Computed properties of CSi9 (I-4m2)

CSi9 was derived from SnSi9 (I-4m2; itself made from Si by substitution) by replacing Sn by C.

Structure relaxed by PBEsol in the program VASP. Relaxed separately: the machine-learned potential MACE-MPA-0.

Computing times, on virtual CPUs of a shared server
Method | k-points | One run
PBEsol (VASP) | 8×8×8 | 3.3 min on 1 CPU
r2SCAN (VASP) | 8×8×8 | 5.3 min on 2 CPUs
MACE-MPA-0 | n/a | under 1 s on 1 CPU
One run is the wall time to compute the 10-atom cell from scratch, at fixed geometry with those k-points, plus any analysis of its bands, orbitals and charges, which differs between methods.

The density of states is a broadened average over interpolated bands, and can be 20% or more from the value at the Fermi level itself. The orbitals' densities at the program's own Fermi level add up to more than the PBEsol density of states. Two such values in three are over 10% too low, and some by half. The formation energy's elemental references include diamond-cubic C.

Tetragonal, I-4m2 (No. 119), with a = 3.685 Å, c = 26.231 Å
Si 4f (0, 1/2, 0.0365), 4e (0, 0, 0.0900), 4f (1/2, 0, 0.1431), 2c (0, 1/2, 1/4), 4e (0, 0, 0.3035)
C 2b (0, 0, 1/2)

At 0 K, MACE-MPA-0 finds no imaginary vibration in a supercell of 40 atoms. In PBEsol it is unstable against its elements.

Formation energy (eV/atom): PBEsol gives 0.164, MACE-MPA-0 gives 0.154
Volume per atom (Å³): PBEsol gives 17.81, MACE-MPA-0 gives 18.13
Bulk modulus (GPa): MACE-MPA-0 gives 88
Density of states at E_F (states/eV per atom): PBEsol gives 0.05

It has no band gap in PBEsol, and the states at the Fermi level are mainly Si p. The tight-binding model GFN1-xTB disagrees on the volume per atom, giving 19.41 Å³.